Relaxed structures: NaAgGa2S4

One point defect at a time was put into NaAgGa2S4: Ga vacancy (site 1 of 2); Ag-on-Ga antisite (site 1 of 2); Ag vacancy. The perfect cell has 32 atoms. Its lattice was held, and the atoms relaxed.

NaAgGa2S4 (I-4), relaxed in r2SCAN (VASP):
{"group": "I-4", "cell": {"a": 5.982, "c": 9.913}, "sites": [["Ag", "2d", 0, 0.5, 0.75], ["Ga", "2b", 0, 0, 0.5], ["Ga", "2c", 0, 0.5, 0.25], ["Na", "2a", 0, 0, 0], ["S", "8g", 0.2003, 0.2426, 0.371]]}

NaAgGa2S4 (I-4), relaxed in PBEsol (GPAW):
{"group": "I-4", "cell": {"a": 5.924, "c": 10.105}, "sites": [["Ag", "2d", 0, 0.5, 0.75], ["Ga", "2b", 0, 0, 0.5], ["Ga", "2c", 0, 0.5, 0.25], ["Na", "2a", 0, 0, 0], ["S", "8g", 0.2071, 0.2397, 0.3694]]}

A neutral Ga vacancy (site 1 of 2) in NaAgGa2S4 (I-4), 32-atom cell, spin-polarized, relaxed in r2SCAN (VASP):
{"group": "I-4", "cell": {"a": 8.46, "c": 19.827}, "sites": [["Ag", "8g", 0.2432, 0.7454, 0.3754], ["Ga", "2a", 0, 0, 0], ["Ga", "2c", 0, 0.5, 0.25], ["Ga", "2d", 0, 0.5, 0.75], ["Ga", "8g", 0.2434, 0.2459, 0.3777], ["Na", "4e", 0, 0, 0.2512], ["Na", "4f", 0, 0.5, 0.0065], ["S", "8g", 0.0155, 0.2058, 0.4337], ["S", "8g", 0.0205, 0.721, 0.6854], ["S", "8g", 0.0205, 0.7204, 0.1842], ["S", "8g", 0.0218, 0.2229, 0.9354]]}

A neutral Ga vacancy (site 1 of 2) in NaAgGa2S4 (I-4), 32-atom cell, spin-polarized, relaxed in PBEsol (GPAW):
{"group": "I-4", "cell": {"a": 8.377, "c": 20.21}, "sites": [["Ag", "8g", 0.24, 0.2498, 0.1287], ["Ga", "2a", 0, 0, 0], ["Ga", "2b", 0, 0, 0.5], ["Ga", "2d", 0, 0.5, 0.75], ["Ga", "8g", 0.2381, 0.2578, 0.3721], ["Na", "4e", 0, 0, 0.2314], ["Na", "4f", 0, 0.5, 0.5056], ["S", "8g", 0.0107, 0.2252, 0.4361], ["S", "8g", 0.0136, 0.676, 0.1844], ["S", "8g", 0.0179, 0.73, 0.6867], ["S", "8g", 0.0195, 0.2179, 0.9299]]}

A neutral Ag-on-Ga antisite (site 1 of 2) in NaAgGa2S4 (I-4), 32-atom cell, spin-polarized, relaxed in r2SCAN (VASP):
{"group": "I-4", "cell": {"a": 8.46, "c": 19.827}, "sites": [["Ag", "2c", 0, 0.5, 0.25], ["Ag", "8g", 0.2458, 0.7542, 0.8769], ["Ga", "2a", 0, 0, 0], ["Ga", "2b", 0, 0, 0.5], ["Ga", "2d", 0, 0.5, 0.75], ["Ga", "8g", 0.241, 0.2508, 0.8766], ["Na", "4e", 0, 0, 0.2566], ["Na", "4f", 0, 0.5, 0.0124], ["S", "8g", 0.0163, 0.2298, 0.941], ["S", "8g", 0.0191, 0.718, 0.6837], ["S", "8g", 0.021, 0.7384, 0.18], ["S", "8g", 0.0235, 0.2162, 0.433]]}

A neutral Ag-on-Ga antisite (site 1 of 2) in NaAgGa2S4 (I-4), 32-atom cell, spin-polarized, relaxed in PBEsol (GPAW):
{"group": "I-4", "cell": {"a": 8.377, "c": 20.21}, "sites": [["Ag", "2c", 0, 0.5, 0.25], ["Ag", "8g", 0.2465, 0.7516, 0.8772], ["Ga", "2a", 0, 0, 0], ["Ga", "2b", 0, 0, 0.5], ["Ga", "2d", 0, 0.5, 0.75], ["Ga", "8g", 0.2428, 0.2493, 0.8762], ["Na", "4e", 0, 0, 0.2526], ["Na", "4f", 0, 0.5, 0.0102], ["S", "8g", 0.0125, 0.2307, 0.9394], ["S", "8g", 0.0147, 0.7339, 0.1794], ["S", "8g", 0.0154, 0.7213, 0.6834], ["S", "8g", 0.018, 0.2187, 0.4326]]}
